Relaxed structures: Mo3Si

In Mo3Si, one Si atom in 8 was replaced by Ga, Ge or As. All runs used one cell of 32 atoms, in which the atoms and the lattice relaxed.

Ga substituting for Si in Mo3Si (Pm-3n), 1 in 8, relaxed in r2SCAN (VASP):
{"group": "Im-3", "cell": {"a": 9.794}, "sites": [["Ga", "2a", 0, 0, 0], ["Mo", "24g", 0, 0.25, 0.3749], ["Mo", "24g", 0, 0.2519, 0.1256], ["Si", "6b", 0, 0, 0.5], ["Si", "8c", 0.25, 0.25, 0.25]]}

Ga substituting for Si in Mo3Si (Pm-3n), 1 in 8, relaxed in PBEsol (GPAW):
{"group": "Im-3", "cell": {"a": 9.737}, "sites": [["Ga", "2a", 0, 0, 0], ["Mo", "24g", 0, 0.25, 0.375], ["Mo", "24g", 0, 0.2519, 0.1255], ["Si", "6b", 0, 0, 0.5], ["Si", "8c", 0.25, 0.25, 0.25]]}

Ge substituting for Si in Mo3Si (Pm-3n), 1 in 8, relaxed in r2SCAN (VASP):
{"group": "Im-3", "cell": {"a": 9.794}, "sites": [["Ge", "2a", 0, 0, 0], ["Mo", "24g", 0, 0.2503, 0.3751], ["Mo", "24g", 0, 0.2518, 0.1256], ["Si", "6b", 0, 0, 0.5], ["Si", "8c", 0.25, 0.25, 0.25]]}

Ge substituting for Si in Mo3Si (Pm-3n), 1 in 8, relaxed in PBEsol (GPAW):
{"group": "Im-3", "cell": {"a": 9.736}, "sites": [["Ge", "2a", 0, 0, 0], ["Mo", "24g", 0, 0.2502, 0.3751], ["Mo", "24g", 0, 0.2517, 0.1255], ["Si", "6b", 0, 0, 0.5], ["Si", "8c", 0.25, 0.25, 0.25]]}

As substituting for Si in Mo3Si (Pm-3n), 1 in 8, relaxed in r2SCAN (VASP):
{"group": "Im-3", "cell": {"a": 9.794}, "sites": [["As", "2a", 0, 0, 0], ["Mo", "24g", 0, 0.2505, 0.3752], ["Mo", "24g", 0, 0.2518, 0.1256], ["Si", "6b", 0, 0, 0.5], ["Si", "8c", 0.25, 0.25, 0.25]]}

As substituting for Si in Mo3Si (Pm-3n), 1 in 8, relaxed in PBEsol (GPAW):
{"group": "Im-3", "cell": {"a": 9.735}, "sites": [["As", "2a", 0, 0, 0], ["Mo", "24g", 0, 0.2505, 0.3752], ["Mo", "24g", 0, 0.2517, 0.1255], ["Si", "6b", 0, 0, 0.5], ["Si", "8c", 0.25, 0.25, 0.25]]}
